Relaxed structures: ZrGeO4

In ZrGeO4, one Ge atom in 4 was replaced by Ni, Se or Te. All runs used one cell of 24 atoms, in which the atoms and the lattice relaxed.

ZrGeO4 (started in I41/a), relaxed in N12 (VASP):
{"group": "C2/c", "cell": {"a": 6.847, "b": 10.512, "c": 4.841, "beta": 134.99}, "sites": [["Ge", "4e", 0, 0.125, 0.25], ["O", "8f", 0.1728, 0.2067, 0.1557], ["O", "8f", 0.233, 0.4567, 0.31], ["Zr", "4e", 0, 0.375, 0.75]]}

Ni substituting for Ge in ZrGeO4 (I41/a), 1 in 4, spin-polarized, relaxed in r2SCAN (our DFT code):
24
Lattice="-2.4442 2.443 5.3008 2.4442 -2.443 5.3008 4.8831 4.8807 0" pbc="T T T"
O 1.079 0.849 1.779
O 3.751 4.059 1.786
Zr -0.001 2.442 2.657
Ge 2.44 4.882 2.652
O 1.601 -1.357 3.521
O 3.285 1.354 3.521
O 1.617 3.57 3.516
O 3.263 6.194 3.516
O 0.835 1.311 4.444
O 4.052 3.6 4.429
Zr 2.434 -2.431 5.301
Ge -0.008 0.019 5.302
Zr 2.452 2.428 5.301
Ge 0.005 4.865 5.302
O 1.281 -0.829 6.169
O 3.605 0.826 6.169
O 1.307 4.039 6.165
O 3.573 5.725 6.165
O 1.363 1.592 7.08
O 3.574 3.262 7.086
Ni -0.001 2.442 7.938
Zr 2.44 4.882 7.947
O 1.606 1.129 9.744
O 3.272 3.721 9.73

Ni substituting for Ge in ZrGeO4 (I41/a), 1 in 4, spin-polarized, relaxed in PBEsol (our DFT code) (doubtful):
24
Lattice="-2.4473 2.4426 5.2501 2.4473 -2.4426 5.2501 4.8765 4.8671 0" pbc="T T T"
O 3.715 4.012 1.725
O 1.066 0.838 1.831
Zr -0.005 2.438 2.664
O 1.608 -1.349 3.444
O 3.278 1.34 3.444
O 1.587 3.584 3.503
O 3.28 6.159 3.503
O 0.84 1.335 4.444
O 4.048 3.571 4.356
Zr 2.451 2.434 5.246
Zr 7.311 2.424 5.246
Ge 0 4.872 5.257
Ge 4.867 4.871 5.257
O 1.306 -0.838 6.113
O 3.579 0.829 6.113
O 1.317 4.023 6.101
O 3.55 5.72 6.101
O 3.599 3.288 6.975
O 1.373 1.595 7.081
Ni -0.005 2.438 7.839
Zr 2.434 4.872 7.849
Ge 4.881 2.429 7.864
O 3.267 3.73 9.606
O 1.598 1.099 9.694

Ni substituting for Ge in ZrGeO4 (I41/a), 1 in 4, spin-polarized, relaxed in N12 (VASP) (doubtful):
24
Lattice="-2.4395 2.432 5.2424 2.4395 -2.432 5.2424 4.8515 4.8366 0" pbc="T T T"
O 3.697 3.994 1.737
O 1.04 0.833 1.831
Zr -0.007 2.425 2.667
O 1.605 -1.35 3.436
O 3.26 1.336 3.436
O 1.587 3.564 3.488
O 3.251 6.123 3.488
O 0.829 1.328 4.449
O 4.035 3.55 4.364
Zr 2.441 2.417 5.238
Zr 7.275 2.406 5.238
Ge -0.006 4.844 5.25
Ge 4.844 4.843 5.25
O 1.295 -0.831 6.095
O 3.57 0.817 6.095
O 1.303 4.004 6.083
O 3.535 5.683 6.083
O 3.58 3.261 6.979
O 1.386 1.585 7.073
Ni -0.007 2.425 7.798
Ge 4.858 2.411 7.85
Zr 2.419 4.843 7.837
O 3.242 3.705 9.606
O 1.597 1.09 9.691

Ni substituting for Ge in ZrGeO4 (I41/a), 1 in 4, spin-polarized, relaxed in r2SCAN+rVV10 (our DFT code):
24
Lattice="-2.4388 2.4378 5.2832 2.4388 -2.4378 5.2832 4.8749 4.873 0" pbc="T T T"
O 1.081 0.847 1.769
O 3.744 4.052 1.776
Zr -0.001 2.437 2.648
Ge 2.437 4.874 2.644
O 1.595 -1.352 3.514
O 3.281 1.351 3.514
O 1.614 3.564 3.508
O 3.259 6.183 3.508
O 0.835 1.306 4.423
O 4.044 3.595 4.411
Zr 2.429 -2.426 5.283
Ge -0.007 0.018 5.284
Zr 2.447 2.425 5.283
Ge 0.006 4.856 5.284
O 1.305 4.032 6.147
O 3.568 5.715 6.147
O 1.278 -0.827 6.153
O 3.598 0.826 6.153
O 1.357 1.59 7.052
O 3.569 3.258 7.059
Ni -0.001 2.437 7.915
Zr 2.437 4.874 7.92
O 1.602 1.13 9.706
O 3.268 3.714 9.694

Se substituting for Ge in ZrGeO4 (I41/a), 1 in 4, relaxed in r2SCAN (our DFT code):
24
Lattice="-2.3681 2.4541 5.2838 2.3681 -2.4541 5.2838 4.9546 5.1274 0" pbc="T T T"
O 3.779 4.275 1.726
O 1.239 0.796 1.884
Zr 0.055 2.509 2.659
Ge 2.532 5.073 2.7
Se 2.423 0.055 2.973
O 3.295 1.758 3.429
O 1.609 3.764 3.484
O 3.455 6.381 3.484
O 4.119 3.884 4.392
O 0.896 1.415 4.468
Ge 0.014 0.063 5.249
Ge 0.095 4.955 5.249
Zr 2.565 2.644 5.259
O 1.331 -0.768 6.114
O 3.514 0.878 6.114
O 1.421 4.188 6.098
O 3.642 5.957 6.098
O 3.653 3.416 7.01
O 1.238 1.768 7.168
Zr 2.532 5.073 7.855
O 4.137 5.933 8.712
O 3.313 3.807 9.676
O 1.582 1.149 9.752
Zr 4.867 5.047 10.543

Se substituting for Ge in ZrGeO4 (I41/a), 1 in 4, relaxed in PBEsol (our DFT code):
24
Lattice="-2.356 2.4423 5.2521 2.356 -2.4423 5.2521 4.9629 5.1352 0" pbc="T T T"
O 3.787 4.274 1.716
O 1.22 0.819 1.829
Ge 2.544 5.073 2.719
Se 2.419 0.063 2.942
O 3.317 1.74 3.442
O 6.483 3.521 3.442
O 1.602 3.745 3.481
O 3.486 6.4 3.481
O 4.087 3.889 4.35
O 0.92 1.396 4.411
Ge 0.005 0.056 5.202
Zr 2.557 2.634 5.246
Zr 7.243 2.627 5.246
Ge 0.12 4.954 5.202
O 1.323 -0.772 6.084
O 3.514 0.897 6.084
O 1.43 4.18 6.084
O 3.658 5.965 6.084
O 3.658 3.429 6.968
O 1.261 1.748 7.081
Zr 2.544 5.073 7.819
Zr 2.419 0.063 7.876
O 3.357 3.814 9.602
O 1.561 1.172 9.663

Se substituting for Ge in ZrGeO4 (I41/a), 1 in 4, relaxed in N12 (VASP):
24
Lattice="-2.3547 2.4353 5.2439 2.3547 -2.4353 5.2439 4.9271 5.0887 0" pbc="T T T"
O 3.764 4.24 1.722
O 1.214 0.809 1.841
Zr 0.054 2.49 2.625
Ge 2.518 5.034 2.69
Se 2.409 0.055 2.935
O 3.293 1.726 3.426
O 1.599 3.723 3.461
O 3.437 6.346 3.461
O 0.902 1.385 4.413
O 4.078 3.85 4.362
Ge 0.01 0.058 5.208
Zr 2.542 2.616 5.23
Ge 0.099 4.921 5.208
O 1.32 -0.77 6.068
O 3.498 0.879 6.068
O 1.411 4.152 6.058
O 3.625 5.916 6.058
O 3.626 3.393 6.966
O 1.249 1.735 7.084
Zr 2.518 5.034 7.807
O 4.098 5.907 8.67
O 3.312 3.783 9.606
O 1.561 1.16 9.657
Zr 4.848 5.017 10.474

Se substituting for Ge in ZrGeO4 (I41/a), 1 in 4, relaxed in r2SCAN+rVV10 (our DFT code):
24
Lattice="-2.3624 2.4502 5.2622 2.3624 -2.4502 5.2622 4.9447 5.121 0" pbc="T T T"
O 3.768 4.268 1.716
O 1.232 0.793 1.87
Zr 0.055 2.505 2.647
Ge 2.527 5.066 2.693
Se 2.417 0.055 2.962
O 3.282 1.756 3.413
O 1.603 3.761 3.475
O 3.451 6.371 3.475
O 0.893 1.413 4.449
O 4.111 3.877 4.368
Ge 0.013 0.061 5.226
Zr 2.555 2.639 5.242
Ge 0.097 4.95 5.226
O 1.329 -0.767 6.092
O 3.506 0.877 6.092
O 1.418 4.184 6.078
O 3.636 5.947 6.078
O 3.649 3.414 6.978
O 1.241 1.768 7.132
Zr 2.527 5.066 7.825
O 4.135 5.926 8.675
O 3.306 3.804 9.631
O 1.579 1.148 9.711
Zr 4.862 5.043 10.504

Te substituting for Ge in ZrGeO4 (I41/a), 1 in 4, relaxed in r2SCAN (our DFT code):
24
Lattice="-2.4175 2.4966 5.2836 2.4175 -2.4966 5.2836 4.9817 5.1407 0" pbc="T T T"
O 1.087 0.882 1.742
O 3.804 4.278 1.762
Ge 2.527 5.104 2.711
Te 2.454 0.037 2.888
O 3.348 1.793 3.504
O 1.616 3.778 3.494
O 3.439 6.429 3.494
O 0.905 1.388 4.414
O 4.126 3.924 4.419
Ge 0.004 0.079 5.263
Zr 2.582 2.645 5.295
Zr 7.308 2.57 5.295
Ge 0.07 4.988 5.263
O 1.309 -0.799 6.092
O 3.6 0.873 6.092
O 1.354 4.175 6.161
O 3.701 6.033 6.161
O 1.404 1.689 7.026
O 3.668 3.433 7.045
Zr 2.454 0.037 7.882
Zr 2.527 5.104 7.9
O 4.124 5.918 8.788
O 1.586 1.183 9.698
O 3.346 3.787 9.703

Te substituting for Ge in ZrGeO4 (I41/a), 1 in 4, relaxed in PBEsol (our DFT code):
24
Lattice="-2.4479 2.4833 5.2645 2.4479 -2.4833 5.2645 4.9842 5.055 0" pbc="T T T"
O 0.999 0.927 1.658
O 3.819 4.18 1.774
Zr 4.962 2.55 2.646
Te 2.47 0.022 2.715
Ge 2.514 5.033 2.702
O 1.612 3.693 3.507
O 3.417 6.373 3.507
O 3.42 1.646 3.572
O 6.504 3.453 3.572
O 0.956 1.298 4.33
O 4.082 3.844 4.404
Ge 0.005 0.062 5.243
Ge 0.039 4.949 5.243
Zr 7.346 2.535 5.282
Zr 2.579 2.565 5.282
O 1.271 -0.84 6.108
O 3.669 0.885 6.108
O 1.278 4.068 6.184
O 3.75 5.998 6.184
O 1.493 1.601 6.922
O 3.657 3.402 7.039
Zr 2.47 0.022 7.838
O 1.536 1.229 9.595
O 3.394 3.738 9.669

Te substituting for Ge in ZrGeO4 (I41/a), 1 in 4, relaxed in N12 (VASP):
24
Lattice="-2.4354 2.4719 5.2537 2.4354 -2.4719 5.2537 4.9546 5.0277 0" pbc="T T T"
O 0.997 0.914 1.67
O 3.797 4.165 1.78
Zr 4.934 2.535 2.639
Te 2.456 0.021 2.718
Ge 2.498 5.007 2.688
O 1.61 3.679 3.487
O 3.387 6.335 3.487
O 3.392 1.641 3.55
O 6.475 3.428 3.55
O 0.941 1.288 4.332
O 4.07 3.819 4.412
Ge 0.005 0.062 5.236
Ge 0.037 4.924 5.236
Zr 7.303 2.518 5.27
Zr 2.564 2.552 5.27
O 1.267 -0.829 6.084
O 3.645 0.871 6.084
O 1.275 4.056 6.156
O 3.722 5.958 6.156
O 1.48 1.6 6.924
O 3.635 3.377 7.033
Zr 2.456 0.021 7.823
O 1.536 1.226 9.585
O 3.362 3.723 9.666

Te substituting for Ge in ZrGeO4 (I41/a), 1 in 4, relaxed in r2SCAN+rVV10 (our DFT code):
24
Lattice="-2.4069 2.493 5.2626 2.4069 -2.493 5.2626 4.9714 5.1444 0" pbc="T T T"
O 1.095 0.875 1.738
O 3.792 4.282 1.747
Ge 2.525 5.105 2.706
Te 2.446 0.04 2.902
O 3.329 1.81 3.482
O 1.609 3.783 3.484
O 3.442 6.427 3.484
O 0.9 1.398 4.402
O 4.121 3.93 4.391
Ge 0.002 0.081 5.24
Ge 0.076 4.984 5.24
Zr 7.289 2.572 5.275
Zr 2.575 2.651 5.275
O 1.31 -0.794 6.067
O 3.583 0.873 6.067
O 1.362 4.181 6.137
O 3.688 6.028 6.137
O 1.39 1.697 7.001
O 3.665 3.435 7.01
Zr 2.446 0.04 7.852
Zr 2.525 5.105 7.863
O 4.128 5.906 8.745
O 1.585 1.175 9.664
O 3.336 3.787 9.654
